Relaxed structures from a DFT study of Gd on Mo's site in MoS2 (P63/mmc)

They can include metastable forms and reference structures, such as a clean host or a free molecule. Learned potentials proposed many of the starting structures, and made any amorphous part.

A periodic cell (GdMo17S36, charge -1), relaxed in r2SCAN+rVV10:
54
Lattice="9.5196 0 0 4.7598 8.2442 0 0 0 12.4361" pbc="T T T"
S 1.766 0.815 1.49
S 7.75 0.813 1.48
S 4.758 0.909 1.544
S 9.52 3.872 1.497
S 7.956 6.426 1.537
S 11.093 6.419 1.541
S 3.175 3.669 1.57
S 6.364 3.664 1.572
S 4.765 6.434 1.572
Mo 3.218 1.803 3.104
Mo 6.286 1.802 3.105
Gd 9.502 1.815 3.1
Mo 4.764 4.585 3.104
Mo 11.101 4.637 3.105
Mo 7.938 4.655 3.105
Mo 6.414 7.293 3.103
Mo 9.517 7.327 3.105
Mo 12.632 7.288 3.104
S 3.176 3.667 4.64
S 6.363 3.663 4.637
S 4.766 6.434 4.636
S 1.763 0.814 4.715
S 7.754 0.813 4.727
S 4.758 0.908 4.667
S 9.52 3.867 4.712
S 7.955 6.426 4.673
S 11.095 6.418 4.669
S 3.174 1.831 7.769
S 6.346 1.831 7.769
S 9.52 1.832 7.77
S 4.76 4.58 7.77
S 7.932 4.58 7.77
S 11.106 4.58 7.769
S 6.347 7.328 7.771
S 9.521 7.329 7.77
S 12.692 7.328 7.769
Mo 1.592 0.92 9.325
Mo 4.764 0.921 9.325
Mo 7.937 0.92 9.325
Mo 3.178 3.668 9.325
Mo 6.35 3.668 9.325
Mo 9.524 3.669 9.324
Mo 4.764 6.416 9.324
Mo 7.937 6.416 9.325
Mo 11.111 6.416 9.325
S 3.173 1.832 10.881
S 6.345 1.831 10.88
S 9.519 1.833 10.879
S 4.759 4.58 10.88
S 7.933 4.581 10.878
S 11.106 4.581 10.88
S 6.346 7.329 10.88
S 9.52 7.329 10.88
S 12.692 7.329 10.88

A periodic cell (GdMo17S36, charge -1, atomic moments summing to 1.7 μB), relaxed in r2SCAN+rVV10:
54
Lattice="9.5196 0 0 4.7598 8.2442 0 0 0 12.4361" pbc="T T T"
S 1.776 0.811 1.474
S 7.769 0.825 1.475
S 4.774 0.897 1.52
S 9.522 3.885 1.476
S 7.952 6.426 1.525
S 11.095 6.44 1.524
S 3.144 3.65 1.578
S 6.355 3.666 1.572
S 4.763 6.421 1.572
Mo 3.25 1.768 3.105
Mo 6.285 1.8 3.105
Gd 9.525 1.833 3.104
Mo 4.746 4.572 3.105
Mo 7.917 4.662 3.105
Mo 11.088 4.679 3.105
Mo 6.407 7.274 3.104
Mo 9.519 7.33 3.105
Mo 12.637 7.292 3.105
S 3.144 3.65 4.632
S 6.356 3.665 4.638
S 4.764 6.421 4.638
S 1.776 0.811 4.735
S 7.771 0.824 4.734
S 4.775 0.896 4.69
S 9.522 3.883 4.735
S 7.952 6.425 4.685
S 11.096 6.438 4.686
S 3.174 1.831 7.77
S 6.346 1.832 7.77
S 9.519 1.832 7.769
S 4.758 4.579 7.768
S 7.931 4.579 7.77
S 11.106 4.58 7.769
S 6.345 7.328 7.771
S 9.519 7.329 7.771
S 12.693 7.329 7.769
Mo 1.591 0.92 9.325
Mo 4.764 0.921 9.325
Mo 7.938 0.92 9.324
Mo 3.178 3.668 9.324
Mo 6.348 3.668 9.325
Mo 9.524 3.669 9.324
Mo 4.763 6.415 9.324
Mo 7.936 6.416 9.324
Mo 11.111 6.416 9.323
S 3.173 1.832 10.88
S 6.347 1.832 10.88
S 9.519 1.832 10.879
S 4.758 4.579 10.88
S 7.931 4.579 10.877
S 11.106 4.581 10.878
S 6.344 7.327 10.878
S 9.52 7.327 10.878
S 12.692 7.328 10.878

A periodic cell (GdMo17S36, charge +1), relaxed in r2SCAN+rVV10:
54
Lattice="9.5196 0 0 4.7598 8.2442 0 0 0 12.4361" pbc="T T T"
S 1.759 0.8 1.484
S 7.744 0.802 1.482
S 9.511 3.867 1.497
S 7.975 6.419 1.522
S 11.084 6.4 1.542
S 4.752 0.915 1.552
S 3.2 3.675 1.575
S 6.362 3.657 1.569
S 4.767 6.453 1.565
Mo 3.203 1.82 3.107
Mo 6.276 1.812 3.115
Gd 9.506 1.805 3.104
Mo 4.777 4.61 3.105
Mo 11.099 4.617 3.11
Mo 7.938 4.66 3.112
Mo 6.446 7.282 3.095
Mo 9.514 7.323 3.106
Mo 12.619 7.277 3.092
S 3.196 3.685 4.638
S 6.361 3.664 4.648
S 4.763 6.458 4.636
S 1.764 0.801 4.721
S 7.741 0.81 4.726
S 4.743 0.914 4.663
S 9.51 3.859 4.718
S 7.965 6.43 4.689
S 11.093 6.414 4.667
S 3.176 1.83 7.775
S 6.344 1.828 7.776
S 9.519 1.83 7.774
S 4.76 4.576 7.775
S 7.935 4.579 7.774
S 11.104 4.577 7.771
S 6.347 7.326 7.775
S 9.518 7.329 7.777
S 12.694 7.329 7.773
Mo 1.593 0.921 9.323
Mo 4.765 0.922 9.327
Mo 7.939 0.921 9.324
Mo 3.178 3.669 9.323
Mo 6.353 3.669 9.323
Mo 9.525 3.67 9.324
Mo 4.765 6.419 9.323
Mo 7.937 6.417 9.324
Mo 11.112 6.417 9.321
S 3.168 1.832 10.876
S 6.348 1.833 10.875
S 9.518 1.833 10.873
S 4.757 4.583 10.872
S 7.93 4.582 10.873
S 11.107 4.584 10.873
S 6.346 7.332 10.873
S 9.52 7.326 10.873
S 12.688 7.329 10.872

A periodic cell (GdMo17S36, atomic moments summing to 0.9 μB), relaxed in r2SCAN+rVV10:
54
Lattice="9.5196 0 0 4.7598 8.2442 0 0 0 12.4361" pbc="T T T"
S 1.781 0.806 1.488
S 7.783 0.822 1.484
S 4.78 0.907 1.534
S 9.53 3.856 1.496
S 7.975 6.414 1.52
S 11.1 6.424 1.527
S 3.171 3.655 1.57
S 6.359 3.667 1.566
S 4.775 6.443 1.573
Mo 3.256 1.791 3.107
Mo 6.298 1.808 3.105
Gd 9.532 1.809 3.123
Mo 4.76 4.588 3.104
Mo 7.933 4.648 3.105
Mo 11.097 4.662 3.106
Mo 6.452 7.267 3.103
Mo 9.53 7.326 3.104
Mo 12.626 7.293 3.104
S 3.171 3.657 4.64
S 6.359 3.668 4.644
S 4.776 6.443 4.635
S 1.792 0.8 4.731
S 7.77 0.815 4.737
S 4.781 0.905 4.676
S 9.53 3.869 4.725
S 7.975 6.415 4.688
S 11.1 6.426 4.68
S 3.175 1.832 7.771
S 6.345 1.832 7.771
S 9.52 1.831 7.768
S 4.758 4.58 7.769
S 7.932 4.58 7.771
S 11.107 4.58 7.769
S 6.347 7.328 7.773
S 9.52 7.33 7.771
S 12.693 7.328 7.77
Mo 1.591 0.92 9.325
Mo 4.764 0.921 9.325
Mo 7.936 0.92 9.323
Mo 3.177 3.669 9.324
Mo 6.349 3.669 9.324
Mo 9.523 3.668 9.322
Mo 4.763 6.416 9.323
Mo 7.936 6.416 9.324
Mo 11.11 6.416 9.323
S 3.173 1.834 10.878
S 6.346 1.834 10.877
S 9.519 1.834 10.878
S 4.759 4.582 10.878
S 7.932 4.581 10.875
S 11.105 4.583 10.876
S 6.345 7.329 10.876
S 9.52 7.33 10.877
S 12.691 7.329 10.876

A periodic cell (GdMo17S36, charge -3), relaxed in r2SCAN+rVV10:
54
Lattice="9.5196 0 0 4.7598 8.2442 0 0 0 12.4361" pbc="T T T"
S 1.753 0.83 1.461
S 7.768 0.825 1.455
S 4.764 0.906 1.524
S 9.525 3.853 1.461
S 7.949 6.424 1.546
S 11.096 6.426 1.529
S 3.17 3.664 1.574
S 6.358 3.664 1.57
S 4.764 6.429 1.574
Mo 3.228 1.795 3.106
Mo 6.283 1.803 3.103
Gd 9.509 1.822 3.103
Mo 4.762 4.584 3.104
Mo 7.935 4.636 3.103
Mo 11.1 4.644 3.103
Mo 6.397 7.301 3.106
Mo 9.521 7.331 3.105
Mo 12.636 7.29 3.106
S 3.17 3.665 4.635
S 6.36 3.664 4.635
S 4.764 6.428 4.639
S 1.753 0.83 4.749
S 4.765 0.905 4.686
S 9.525 3.851 4.746
S 7.949 6.422 4.663
S 11.097 6.423 4.681
S 7.77 0.824 4.753
S 3.175 1.832 7.766
S 6.346 1.832 7.766
S 9.52 1.834 7.765
S 4.76 4.582 7.761
S 7.931 4.579 7.767
S 11.107 4.581 7.766
S 6.343 7.327 7.767
S 9.518 7.329 7.766
S 12.693 7.331 7.764
Mo 1.591 0.92 9.324
Mo 4.764 0.92 9.326
Mo 7.938 0.92 9.325
Mo 3.18 3.669 9.325
Mo 6.347 3.667 9.324
Mo 9.524 3.669 9.326
Mo 4.762 6.414 9.325
Mo 7.935 6.415 9.325
Mo 11.111 6.417 9.323
S 3.173 1.832 10.885
S 6.349 1.831 10.886
S 9.52 1.832 10.884
S 4.761 4.579 10.888
S 7.93 4.578 10.882
S 11.107 4.581 10.882
S 6.344 7.328 10.882
S 9.52 7.327 10.883
S 12.693 7.329 10.883

A periodic cell (GdMo17S36, charge -2, atomic moments summing to 0.8 μB), relaxed in r2SCAN+rVV10:
54
Lattice="9.5196 0 0 4.7598 8.2442 0 0 0 12.4361" pbc="T T T"
S 1.759 0.822 1.475
S 7.758 0.819 1.468
S 4.76 0.908 1.534
S 9.522 3.863 1.48
S 7.953 6.425 1.54
S 11.094 6.421 1.535
S 3.173 3.667 1.571
S 6.362 3.664 1.571
S 4.765 6.431 1.572
Mo 3.222 1.801 3.104
Mo 6.285 1.804 3.104
Gd 9.505 1.819 3.103
Mo 4.764 4.585 3.104
Mo 7.936 4.648 3.105
Mo 11.101 4.639 3.105
Mo 6.407 7.296 3.104
Mo 9.518 7.328 3.105
Mo 12.635 7.288 3.105
S 3.174 3.666 4.638
S 6.362 3.664 4.637
S 4.766 6.431 4.638
S 1.759 0.821 4.732
S 7.76 0.817 4.74
S 4.761 0.906 4.675
S 9.522 3.86 4.73
S 7.953 6.425 4.67
S 11.096 6.42 4.675
S 3.174 1.832 7.768
S 6.346 1.832 7.768
S 9.52 1.833 7.768
S 4.76 4.581 7.766
S 7.932 4.58 7.769
S 11.106 4.58 7.767
S 6.345 7.328 7.769
S 9.519 7.329 7.768
S 12.693 7.329 7.767
Mo 1.591 0.92 9.325
Mo 4.764 0.921 9.325
Mo 7.937 0.92 9.325
Mo 3.178 3.668 9.325
Mo 6.349 3.668 9.325
Mo 9.524 3.669 9.325
Mo 4.763 6.415 9.324
Mo 7.936 6.416 9.325
Mo 11.111 6.416 9.324
S 3.173 1.832 10.882
S 6.347 1.831 10.882
S 9.52 1.832 10.881
S 4.76 4.58 10.883
S 7.932 4.58 10.88
S 11.107 4.58 10.881
S 6.345 7.328 10.881
S 9.52 7.328 10.881
S 12.693 7.328 10.881

A periodic cell (GdMo37S76, charge -1), relaxed in r2SCAN+rVV10:
114
Lattice="-11.1062 -8.2442 0 1.5866 -13.7404 0 -3.1732 -5.4962 12.4361" pbc="T T T"
S -9.52 -18.073 1.508
S -4.79 -15.599 1.549
S -3.252 -12.857 1.55
S -0.212 -12.946 1.505
S -9.528 -12.779 1.546
S -6.346 -12.821 1.54
S -7.86 -10.127 1.548
S -4.719 -10.087 1.548
S -9.302 -7.449 1.51
S -6.254 -7.361 1.548
S -0.012 -7.231 1.547
S -6.374 -18.339 1.577
S -1.659 -15.633 1.551
S -7.922 -15.481 1.55
S -1.557 -10.088 1.576
S -11.109 -10.04 1.576
S -3.137 -7.33 1.55
S -4.78 -4.606 1.552
S -1.598 -4.546 1.55
Mo -6.235 -20.209 3.109
Gd -9.522 -20.149 3.106
Mo -4.785 -17.427 3.109
Mo -7.929 -17.285 3.108
Mo -3.224 -14.688 3.109
Mo -0.1 -14.718 3.108
Mo -9.523 -14.588 3.108
Mo -6.339 -14.627 3.109
Mo -1.688 -11.958 3.108
Mo -11.113 -11.873 3.109
Mo -7.912 -11.924 3.109
Mo -4.784 -11.915 3.109
Mo -9.419 -9.221 3.109
Mo -6.288 -9.186 3.109
Mo -3.14 -9.165 3.108
Mo -0.005 -9.036 3.107
Mo -4.715 -6.431 3.109
Mo -1.586 -6.363 3.109
Mo -3.21 -3.69 3.109
S -6.375 -18.339 4.64
S -1.556 -10.088 4.64
S -11.11 -10.04 4.641
S -7.719 -21.188 4.706
S -3.193 -18.346 4.668
S -9.52 -18.074 4.706
S -4.79 -15.599 4.67
S -1.659 -15.632 4.667
S -11.118 -15.476 4.67
S -7.922 -15.482 4.667
S -3.251 -12.856 4.667
S -0.211 -12.945 4.709
S -9.528 -12.78 4.671
S -6.346 -12.821 4.678
S -7.861 -10.127 4.67
S -4.718 -10.087 4.67
S -6.254 -7.361 4.67
S -3.136 -7.331 4.668
S -1.597 -4.547 4.668
S -11.107 -22.903 7.771
S -9.518 -20.152 7.764
S -6.343 -20.152 7.769
S -11.107 -17.402 7.768
S -7.93 -17.402 7.768
S -4.757 -17.405 7.772
S -1.585 -17.405 7.777
S -12.692 -14.654 7.774
S -9.519 -14.655 7.771
S -6.344 -14.656 7.772
S -3.171 -14.656 7.771
S -11.107 -11.908 7.773
S -7.933 -11.909 7.772
S -4.76 -11.908 7.77
S -1.588 -11.907 7.768
S -9.519 -9.162 7.77
S -6.346 -9.16 7.769
S -3.172 -9.159 7.769
S -4.758 -6.411 7.773
Mo -9.519 -23.816 9.328
Mo -11.107 -21.068 9.322
Mo -7.932 -21.069 9.323
Mo -12.694 -18.32 9.326
Mo -9.519 -18.32 9.321
Mo -6.346 -18.321 9.326
Mo -3.173 -18.322 9.332
Mo -11.106 -15.573 9.327
Mo -7.932 -15.572 9.327
Mo -4.759 -15.573 9.327
Mo -1.587 -15.572 9.331
Mo -12.692 -12.824 9.333
Mo -9.519 -12.824 9.328
Mo -6.346 -12.824 9.327
Mo -3.174 -12.824 9.326
Mo -7.933 -10.077 9.327
Mo -4.76 -10.076 9.325
Mo -6.346 -7.329 9.327
Mo -3.173 -7.329 9.328
S -11.104 -22.896 10.883
S -7.933 -22.899 10.882
S -12.692 -20.152 10.882
S -9.518 -20.151 10.877
S -6.346 -20.152 10.882
S -11.105 -17.405 10.88
S -7.933 -17.404 10.88
S -4.761 -17.403 10.885
S -1.586 -17.403 10.89
S -12.692 -14.658 10.886
S -9.519 -14.656 10.884
S -6.344 -14.656 10.884
S -3.174 -14.653 10.885
S -11.103 -11.906 10.886
S -7.932 -11.907 10.884
S -4.76 -11.906 10.882
S -6.346 -9.16 10.883
S -3.173 -9.16 10.883
S -4.76 -6.414 10.886

A periodic cell (GdMo37S76, atomic moments summing to 0.9 μB), relaxed in r2SCAN+rVV10:
114
Lattice="-11.1062 -8.2442 0 1.5866 -13.7404 0 -3.1732 -5.4962 12.4361" pbc="T T T"
S -9.511 -18.093 1.512
S -4.784 -15.599 1.547
S -1.661 -15.635 1.537
S -7.915 -15.489 1.549
S -0.21 -12.951 1.504
S -3.249 -12.857 1.544
S -9.522 -12.779 1.543
S -6.341 -12.822 1.541
S -7.843 -10.127 1.541
S -4.707 -10.082 1.546
S -9.291 -7.447 1.51
S -6.245 -7.356 1.549
S -3.127 -7.33 1.546
S -0.003 -7.233 1.547
S -1.582 -4.544 1.55
S -6.356 -18.337 1.573
S -1.545 -10.094 1.579
S -11.099 -10.02 1.581
S -4.768 -4.603 1.55
Gd -9.518 -20.168 3.118
Mo -6.223 -20.196 3.112
Mo -4.773 -17.425 3.109
Mo -7.918 -17.296 3.109
Mo -3.218 -14.69 3.108
Mo -0.124 -14.731 3.107
Mo -9.514 -14.588 3.107
Mo -6.335 -14.63 3.108
Mo -1.702 -11.962 3.111
Mo -11.102 -11.867 3.108
Mo -7.911 -11.92 3.107
Mo -4.777 -11.911 3.108
Mo -9.381 -9.217 3.109
Mo -6.277 -9.185 3.109
Mo -3.125 -9.163 3.109
Mo 0.015 -9.034 3.11
Mo -4.702 -6.428 3.109
Mo -1.583 -6.365 3.108
Mo -3.197 -3.686 3.108
S -6.357 -18.334 4.647
S -1.545 -10.092 4.639
S -11.1 -10.022 4.635
S -7.701 -21.191 4.715
S -3.18 -18.344 4.667
S -9.512 -18.085 4.712
S -4.785 -15.597 4.67
S -1.662 -15.636 4.679
S -11.109 -15.475 4.669
S -7.915 -15.487 4.667
S -0.217 -12.955 4.719
S -3.252 -12.858 4.673
S -9.522 -12.779 4.672
S -6.341 -12.822 4.674
S -7.843 -10.129 4.676
S -4.707 -10.082 4.671
S -6.243 -7.356 4.67
S -3.126 -7.329 4.671
S -1.582 -4.543 4.666
S -11.108 -22.904 7.773
S -9.519 -20.153 7.764
S -6.342 -20.152 7.769
S -11.108 -17.402 7.769
S -7.93 -17.401 7.768
S -4.757 -17.405 7.774
S -1.585 -17.405 7.779
S -12.692 -14.653 7.775
S -9.518 -14.655 7.773
S -6.343 -14.656 7.774
S -3.171 -14.657 7.775
S -11.107 -11.908 7.775
S -7.933 -11.909 7.773
S -4.759 -11.908 7.773
S -1.589 -11.907 7.771
S -9.519 -9.163 7.77
S -6.346 -9.159 7.771
S -3.172 -9.159 7.771
S -4.758 -6.41 7.774
Mo -9.519 -23.816 9.328
Mo -11.106 -21.068 9.323
Mo -7.932 -21.069 9.322
Mo -12.692 -18.32 9.326
Mo -9.518 -18.32 9.32
Mo -6.345 -18.32 9.325
Mo -3.172 -18.321 9.332
Mo -11.105 -15.572 9.326
Mo -7.931 -15.572 9.327
Mo -4.758 -15.573 9.328
Mo -1.586 -15.572 9.333
Mo -12.691 -12.824 9.334
Mo -9.518 -12.824 9.328
Mo -6.345 -12.824 9.328
Mo -3.173 -12.824 9.328
Mo -7.932 -10.076 9.327
Mo -4.759 -10.075 9.326
Mo -6.345 -7.328 9.326
Mo -3.172 -7.328 9.327
S -11.104 -22.896 10.883
S -7.933 -22.899 10.881
S -12.69 -20.152 10.881
S -9.518 -20.151 10.875
S -6.347 -20.152 10.879
S -11.104 -17.405 10.878
S -7.933 -17.405 10.879
S -4.762 -17.404 10.884
S -1.586 -17.404 10.891
S -12.691 -14.659 10.885
S -9.519 -14.656 10.882
S -6.344 -14.656 10.883
S -3.174 -14.653 10.885
S -11.102 -11.906 10.886
S -7.932 -11.906 10.883
S -4.759 -11.906 10.882
S -6.347 -9.16 10.881
S -3.173 -9.158 10.882
S -4.76 -6.415 10.884

A periodic cell (GdMo37S76, charge -3), relaxed in r2SCAN+rVV10:
114
Lattice="-11.1062 -8.2442 0 1.5866 -13.7404 0 -3.1732 -5.4962 12.4361" pbc="T T T"
S -9.52 -18.102 1.473
S -1.642 -15.614 1.547
S -7.929 -15.506 1.546
S -3.231 -12.851 1.545
S -0.187 -12.932 1.474
S -9.525 -12.788 1.549
S -6.347 -12.823 1.543
S -7.88 -10.111 1.544
S -9.33 -7.435 1.471
S -6.28 -7.355 1.546
S -0.008 -7.255 1.545
S -6.368 -18.335 1.575
S -4.787 -15.592 1.551
S -4.728 -10.088 1.55
S -1.561 -10.087 1.575
S -11.109 -10.046 1.575
S -3.143 -7.331 1.552
S -4.778 -4.603 1.552
S -1.597 -4.551 1.552
Gd -9.517 -20.151 3.107
Mo -6.253 -20.189 3.108
Mo -4.777 -17.42 3.108
Mo -7.92 -17.307 3.108
Mo -3.213 -14.68 3.108
Mo -0.078 -14.713 3.109
Mo -9.523 -14.603 3.108
Mo -6.35 -14.631 3.108
Mo -11.112 -11.882 3.108
Mo -7.913 -11.914 3.108
Mo -4.777 -11.92 3.108
Mo -1.676 -11.945 3.108
Mo -9.441 -9.218 3.108
Mo -6.303 -9.181 3.108
Mo -3.148 -9.165 3.108
Mo -0.012 -9.057 3.108
Mo -4.726 -6.434 3.108
Mo -1.582 -6.372 3.108
Mo -3.208 -3.679 3.108
S -6.368 -18.335 4.641
S -1.561 -10.087 4.641
S -11.109 -10.047 4.642
S -7.744 -21.176 4.745
S -3.191 -18.343 4.665
S -9.52 -18.103 4.742
S -4.787 -15.592 4.666
S -1.642 -15.615 4.67
S -11.114 -15.5 4.671
S -7.93 -15.507 4.67
S -3.231 -12.851 4.671
S -0.187 -12.931 4.742
S -9.525 -12.788 4.667
S -6.347 -12.822 4.674
S -7.879 -10.111 4.672
S -4.728 -10.088 4.666
S -6.28 -7.355 4.671
S -3.143 -7.332 4.665
S -1.597 -4.552 4.665
S -11.106 -22.903 7.769
S -9.519 -20.152 7.761
S -6.343 -20.148 7.768
S -11.109 -17.402 7.768
S -7.929 -17.404 7.768
S -4.757 -17.404 7.771
S -1.586 -17.404 7.776
S -12.693 -14.653 7.772
S -9.52 -14.655 7.769
S -6.345 -14.656 7.77
S -3.171 -14.656 7.771
S -11.107 -11.909 7.77
S -7.933 -11.909 7.77
S -4.759 -11.907 7.77
S -1.588 -11.906 7.768
S -9.519 -9.162 7.767
S -6.345 -9.159 7.769
S -3.173 -9.159 7.768
S -4.759 -6.409 7.772
Mo -9.518 -23.817 9.326
Mo -11.106 -21.069 9.322
Mo -7.932 -21.069 9.32
Mo -12.694 -18.321 9.327
Mo -9.52 -18.32 9.32
Mo -6.345 -18.319 9.329
Mo -3.173 -18.321 9.333
Mo -11.106 -15.573 9.327
Mo -7.933 -15.572 9.325
Mo -4.76 -15.572 9.327
Mo -1.586 -15.572 9.332
Mo -12.692 -12.824 9.333
Mo -9.52 -12.825 9.328
Mo -6.346 -12.825 9.327
Mo -3.172 -12.824 9.327
Mo -7.933 -10.076 9.325
Mo -4.759 -10.076 9.327
Mo -6.346 -7.328 9.327
Mo -3.173 -7.329 9.326
S -11.102 -22.898 10.884
S -7.932 -22.898 10.883
S -12.691 -20.153 10.884
S -9.518 -20.152 10.877
S -6.347 -20.153 10.883
S -11.105 -17.406 10.882
S -7.935 -17.404 10.881
S -4.76 -17.401 10.887
S -1.585 -17.403 10.892
S -12.693 -14.659 10.886
S -9.519 -14.657 10.885
S -6.346 -14.656 10.886
S -3.174 -14.655 10.886
S -11.103 -11.905 10.886
S -7.932 -11.907 10.884
S -4.759 -11.908 10.884
S -6.346 -9.16 10.883
S -3.173 -9.16 10.885
S -4.759 -6.414 10.887

A periodic cell (GdMo37S76, charge -2, atomic moments summing to 0.8 μB), relaxed in r2SCAN+rVV10:
114
Lattice="-11.1062 -8.2442 0 1.5866 -13.7404 0 -3.1732 -5.4962 12.4361" pbc="T T T"
S -9.519 -18.085 1.492
S -4.788 -15.595 1.55
S -1.65 -15.623 1.548
S -7.925 -15.493 1.548
S -3.241 -12.853 1.547
S -0.2 -12.939 1.49
S -9.526 -12.784 1.548
S -6.346 -12.822 1.541
S -7.869 -10.119 1.546
S -4.723 -10.088 1.549
S -9.314 -7.442 1.492
S -6.266 -7.358 1.546
S -0.01 -7.243 1.546
S -6.371 -18.337 1.576
S -1.559 -10.086 1.575
S -11.109 -10.043 1.575
S -3.139 -7.331 1.551
S -4.779 -4.604 1.551
S -1.597 -4.549 1.551
Mo -6.243 -20.2 3.108
Gd -9.521 -20.149 3.107
Mo -4.78 -17.423 3.109
Mo -7.924 -17.295 3.108
Mo -3.218 -14.684 3.108
Mo -0.088 -14.715 3.108
Mo -9.522 -14.595 3.108
Mo -6.344 -14.629 3.109
Mo -1.682 -11.95 3.108
Mo -11.112 -11.878 3.108
Mo -7.912 -11.919 3.108
Mo -4.78 -11.918 3.108
Mo -9.43 -9.219 3.108
Mo -6.295 -9.183 3.108
Mo -3.144 -9.165 3.108
Mo -0.009 -9.047 3.108
Mo -4.72 -6.432 3.109
Mo -1.583 -6.367 3.109
Mo -3.209 -3.684 3.109
S -6.371 -18.337 4.641
S -1.558 -10.087 4.641
S -11.109 -10.043 4.642
S -7.729 -21.183 4.724
S -3.192 -18.345 4.666
S -9.519 -18.087 4.724
S -4.788 -15.595 4.668
S -1.65 -15.623 4.668
S -11.116 -15.488 4.671
S -7.925 -15.493 4.669
S -3.24 -12.854 4.67
S -0.2 -12.939 4.726
S -9.526 -12.784 4.669
S -6.346 -12.822 4.676
S -7.869 -10.119 4.671
S -4.723 -10.088 4.668
S -6.266 -7.359 4.671
S -3.139 -7.331 4.666
S -1.597 -4.549 4.666
S -11.106 -22.903 7.77
S -9.519 -20.152 7.763
S -6.343 -20.15 7.769
S -11.108 -17.402 7.768
S -7.929 -17.402 7.768
S -4.757 -17.405 7.771
S -1.586 -17.404 7.776
S -12.692 -14.653 7.773
S -9.519 -14.655 7.77
S -6.345 -14.656 7.771
S -3.171 -14.656 7.771
S -11.107 -11.908 7.772
S -7.933 -11.909 7.771
S -4.76 -11.907 7.77
S -1.588 -11.906 7.768
S -9.519 -9.162 7.768
S -6.346 -9.159 7.769
S -3.172 -9.159 7.768
S -4.758 -6.41 7.772
Mo -9.519 -23.817 9.327
Mo -11.106 -21.069 9.322
Mo -7.932 -21.069 9.322
Mo -12.694 -18.321 9.326
Mo -9.519 -18.32 9.321
Mo -6.345 -18.32 9.327
Mo -3.173 -18.321 9.332
Mo -11.106 -15.573 9.327
Mo -7.932 -15.572 9.326
Mo -4.759 -15.572 9.326
Mo -1.586 -15.572 9.331
Mo -12.692 -12.824 9.332
Mo -9.519 -12.825 9.328
Mo -6.346 -12.825 9.327
Mo -3.173 -12.824 9.326
Mo -7.933 -10.077 9.326
Mo -4.76 -10.076 9.326
Mo -6.346 -7.329 9.327
Mo -3.173 -7.329 9.327
S -11.103 -22.897 10.883
S -7.932 -22.899 10.882
S -12.691 -20.152 10.882
S -9.518 -20.151 10.877
S -6.346 -20.152 10.883
S -11.105 -17.406 10.881
S -7.934 -17.404 10.881
S -4.761 -17.402 10.886
S -1.586 -17.403 10.891
S -12.692 -14.659 10.885
S -9.519 -14.656 10.884
S -6.345 -14.656 10.884
S -3.174 -14.654 10.885
S -11.103 -11.906 10.886
S -7.932 -11.907 10.884
S -4.759 -11.907 10.883
S -6.346 -9.16 10.883
S -3.173 -9.16 10.884
S -4.759 -6.414 10.886

A periodic cell (GdMo17S36, net moment 1 μB), relaxed in HSE06:
54
Lattice="9.5196 0 0 4.7598 8.2442 0 0 0 12.4361" pbc="T T T"
S 1.8 0.795 1.501
S 7.764 0.812 1.502
S 4.779 0.902 1.547
S 9.526 3.88 1.509
S 7.974 6.419 1.536
S 11.094 6.426 1.544
S 3.168 3.653 1.593
S 6.362 3.666 1.589
S 4.774 6.44 1.595
Mo 3.261 1.784 3.106
Mo 6.287 1.801 3.105
Gd 9.537 1.812 3.119
Mo 4.762 4.585 3.105
Mo 7.934 4.662 3.106
Mo 11.098 4.667 3.106
Mo 6.453 7.262 3.105
Mo 9.527 7.326 3.104
Mo 12.619 7.286 3.105
S 3.169 3.654 4.618
S 6.361 3.666 4.621
S 4.774 6.439 4.615
S 1.809 0.789 4.716
S 7.755 0.806 4.716
S 4.78 0.9 4.662
S 9.527 3.89 4.71
S 7.975 6.419 4.673
S 11.095 6.426 4.665
S 3.175 1.833 7.791
S 6.346 1.833 7.791
S 9.521 1.833 7.789
S 4.76 4.581 7.789
S 7.932 4.581 7.791
S 11.108 4.582 7.79
S 6.347 7.329 7.792
S 9.521 7.33 7.79
S 12.693 7.329 7.79
Mo 1.591 0.921 9.325
Mo 4.765 0.922 9.324
Mo 7.938 0.921 9.324
Mo 3.178 3.67 9.324
Mo 6.35 3.669 9.324
Mo 9.524 3.669 9.323
Mo 4.764 6.417 9.324
Mo 7.937 6.417 9.324
Mo 11.111 6.417 9.323
S 3.174 1.834 10.858
S 6.347 1.834 10.858
S 9.52 1.834 10.858
S 4.76 4.582 10.858
S 7.933 4.582 10.855
S 11.107 4.583 10.856
S 6.346 7.329 10.857
S 9.521 7.33 10.857
S 12.693 7.33 10.857

A periodic cell (GdMo17S36, charge -1), relaxed in HSE06:
54
Lattice="9.5196 0 0 4.7598 8.2442 0 0 0 12.4361" pbc="T T T"
S 1.776 0.807 1.51
S 7.738 0.806 1.499
S 9.518 3.883 1.516
S 4.755 0.907 1.562
S 3.175 3.668 1.587
S 6.363 3.661 1.591
S 4.762 6.434 1.591
S 7.956 6.426 1.551
S 11.09 6.417 1.558
Mo 3.224 1.806 3.105
Mo 6.277 1.801 3.105
Gd 9.503 1.814 3.102
Mo 4.766 4.585 3.105
Mo 11.105 4.641 3.105
Mo 7.934 4.664 3.106
Mo 6.419 7.284 3.104
Mo 9.516 7.326 3.105
Mo 12.626 7.282 3.105
S 4.755 0.906 4.649
S 3.175 3.667 4.623
S 6.362 3.66 4.619
S 4.763 6.434 4.618
S 1.774 0.807 4.697
S 7.741 0.805 4.709
S 9.519 3.88 4.694
S 7.955 6.426 4.659
S 11.091 6.416 4.652
S 3.175 1.833 7.79
S 6.347 1.833 7.79
S 9.521 1.833 7.789
S 4.761 4.581 7.788
S 7.933 4.581 7.79
S 11.108 4.581 7.789
S 6.348 7.329 7.791
S 9.522 7.33 7.789
S 12.694 7.329 7.789
Mo 1.592 0.92 9.325
Mo 4.764 0.921 9.324
Mo 7.937 0.92 9.325
Mo 3.178 3.669 9.324
Mo 6.35 3.669 9.325
Mo 9.524 3.669 9.324
Mo 4.764 6.416 9.324
Mo 7.938 6.417 9.324
Mo 11.111 6.416 9.324
S 3.175 1.834 10.86
S 6.347 1.833 10.86
S 9.521 1.833 10.86
S 4.761 4.581 10.86
S 7.934 4.582 10.858
S 11.108 4.582 10.859
S 6.347 7.329 10.859
S 9.522 7.33 10.86
S 12.694 7.329 10.859
